Relaxed structures: Ga7AlN5As3

In Ga7AlN5As3, one Ga atom in 14 (site 7 of 7) was replaced by Si or Cd. All runs used one cell of 32 atoms, in which the atoms and the lattice relaxed.

Ga7AlN5As3 (P1), relaxed in PBEsol:
32
Lattice="1.5378 3.4458 -5.7707 1.5377 -3.4456 -5.7705 -10.443 -1.7228 -5.8604" pbc="T T T"
Ga -7.437 -1.722 -15.423
N -4.525 -1.722 -14.571
N -7.478 -1.722 -13.291
Ga -5.571 -1.723 -12.828
Al -8.105 -3.445 -12.456
Al -8.105 0 -12.456
N -2.472 -1.722 -11.999
N -5.253 -3.445 -11.747
N -5.253 0 -11.747
Ga -3.307 0 -11.375
N -8.154 -3.445 -10.466
N -8.154 0 -10.466
As 0.552 0 -10.262
Ga -6.273 -3.445 -9.909
Ga -6.273 0 -9.909
Ga -8.975 -1.723 -9.652
As -2.945 -3.445 -9.048
As -2.945 0 -9.048
N -6.062 -1.723 -8.801
Ga -0.695 -0.001 -8.355
Ga -4.214 -1.722 -8.162
Ga -4.214 1.723 -8.162
N -9.016 -1.723 -7.521
Ga -7.108 -1.723 -7.058
As -0.075 -1.724 -6.972
As -0.075 1.722 -6.972
N -4.01 -1.722 -6.229
Ga -2.117 -1.723 -5.664
Ga -2.117 1.723 -5.664
Ga -4.845 0 -5.605
As -0.986 0 -4.491
Ga -2.233 -0.001 -2.584

Ga7AlN5As3 (P1), relaxed in HSE06:
32
Lattice="1.5458 3.458 -5.804 1.5455 -3.4563 -5.8031 -10.395 -1.7282 -5.8667" pbc="T T T"
Ga -7.391 -1.727 -15.492
N -4.481 -1.727 -14.63
N -7.425 -1.727 -13.338
Ga -5.526 -1.727 -12.88
Al -8.061 -3.456 -12.494
Al -8.06 0.001 -12.495
N -2.414 -1.728 -12.054
N -5.202 -3.456 -11.796
N -5.202 0.001 -11.797
Ga -3.256 0.001 -11.428
N -8.106 -3.457 -10.498
N -8.106 0.001 -10.499
As 0.553 0.002 -10.293
Ga -6.233 -3.456 -9.941
Ga -6.233 0.001 -9.942
Ga -8.937 -1.728 -9.688
As -2.936 -3.457 -9.092
As -2.936 0 -9.093
N -6.027 -1.728 -8.827
Ga -0.685 0.003 -8.396
Ga -4.181 -1.728 -8.182
Ga -4.181 1.729 -8.183
N -8.97 -1.728 -7.534
Ga -7.072 -1.728 -7.076
As -0.058 -1.725 -7.041
As -0.058 1.732 -7.042
N -3.959 -1.728 -6.25
Ga -2.052 -1.728 -5.698
Ga -2.052 1.729 -5.698
Ga -4.801 0 -5.625
As -0.992 0.001 -4.489
Ga -2.231 0.002 -2.592

Cd substituting for Ga (site 7 of 7) in Ga7AlN5As3 (P1), 1 in 14, relaxed in r2SCAN:
32
Lattice="1.5431 3.4594 -5.8216 1.544 -3.4612 -5.8225 -10.5112 -1.7295 -5.9207" pbc="T T T"
Cd -7.571 -1.733 -15.538
N -4.581 -1.726 -14.691
N -7.528 -1.73 -13.227
Ga -5.632 -1.729 -12.913
Al -8.146 -3.415 -12.523
Al -8.145 -0.047 -12.522
N -2.484 -1.744 -12.113
N -5.256 -3.471 -11.845
N -5.241 0.008 -11.846
Ga -3.315 0.002 -11.469
N -8.147 -3.326 -10.614
N -8.137 -0.135 -10.612
As 0.422 -0.006 -10.42
Ga -6.335 -3.446 -10.001
Ga -6.324 -0.017 -9.999
Ga -8.939 -1.73 -9.774
As -2.991 -3.465 -9.128
As -3.037 0.004 -9.127
N -6.088 -1.737 -8.846
Ga -0.786 0.005 -8.482
Ga -4.255 -1.737 -8.213
Ga -4.286 1.736 -8.227
N -9.066 -1.731 -7.558
Ga -7.161 -1.733 -7.107
As -0.083 -1.723 -7.122
As -0.083 1.725 -7.114
N -4.012 -1.716 -6.281
Ga -2.108 -1.701 -5.769
Ga -2.121 1.701 -5.776
Ga -4.881 -0.003 -5.646
As -0.956 0.003 -4.543
Ga -2.271 -0.002 -2.665

Cd substituting for Ga (site 7 of 7) in Ga7AlN5As3 (P1), 1 in 14, relaxed in PBEsol:
32
Lattice="1.5335 3.4466 -5.7781 1.5337 -3.4461 -5.7778 -10.576 -1.7226 -5.9108" pbc="T T T"
Cd -7.649 -1.723 -15.464
N -4.636 -1.716 -14.612
N -7.593 -1.722 -13.18
Ga -5.692 -1.72 -12.852
Al -8.203 -3.404 -12.469
Al -8.201 -0.04 -12.467
N -2.561 -1.735 -12.041
N -5.327 -3.454 -11.779
N -5.313 0.009 -11.78
Ga -3.385 0.003 -11.403
N -8.215 -3.321 -10.558
N -8.204 -0.124 -10.555
As 0.408 -0.006 -10.374
Ga -6.391 -3.435 -9.956
Ga -6.378 -0.01 -9.954
Ga -8.988 -1.721 -9.708
As -3.001 -3.45 -9.071
As -3.052 0.006 -9.068
N -6.14 -1.73 -8.815
Ga -0.796 0.001 -8.411
Ga -4.305 -1.731 -8.186
Ga -4.332 1.733 -8.198
N -9.121 -1.723 -7.549
Ga -7.209 -1.725 -7.082
As -0.096 -1.719 -7.016
As -0.094 1.719 -7.013
N -4.08 -1.71 -6.254
Ga -2.195 -1.686 -5.721
Ga -2.206 1.686 -5.734
Ga -4.94 -0.002 -5.625
As -0.944 0.007 -4.545
Ga -2.264 -0.003 -2.649

Cd substituting for Ga (site 7 of 7) in Ga7AlN5As3 (P1), 1 in 14, relaxed in HSE06:
32
Lattice="1.5422 3.4553 -5.8166 1.5433 -3.4578 -5.8178 -10.5314 -1.7277 -5.9226" pbc="T T T"
Cd -7.593 -1.732 -15.537
N -4.594 -1.725 -14.685
N -7.543 -1.729 -13.228
Ga -5.648 -1.728 -12.91
Al -8.159 -3.409 -12.515
Al -8.158 -0.049 -12.514
N -2.509 -1.743 -12.11
N -5.276 -3.468 -11.84
N -5.261 0.007 -11.841
Ga -3.335 0.002 -11.465
N -8.161 -3.326 -10.607
N -8.152 -0.132 -10.604
As 0.418 -0.007 -10.424
Ga -6.348 -3.444 -9.999
Ga -6.337 -0.016 -9.997
Ga -8.943 -1.728 -9.766
As -2.995 -3.461 -9.124
As -3.039 0.004 -9.122
N -6.104 -1.735 -8.847
Ga -0.779 0.004 -8.472
Ga -4.272 -1.735 -8.215
Ga -4.301 1.734 -8.227
N -9.079 -1.729 -7.567
Ga -7.177 -1.731 -7.108
As -0.084 -1.723 -7.093
As -0.084 1.723 -7.088
N -4.036 -1.715 -6.283
Ga -2.138 -1.697 -5.766
Ga -2.151 1.697 -5.775
Ga -4.901 -0.004 -5.647
As -0.955 0.003 -4.552
Ga -2.265 -0.001 -2.663
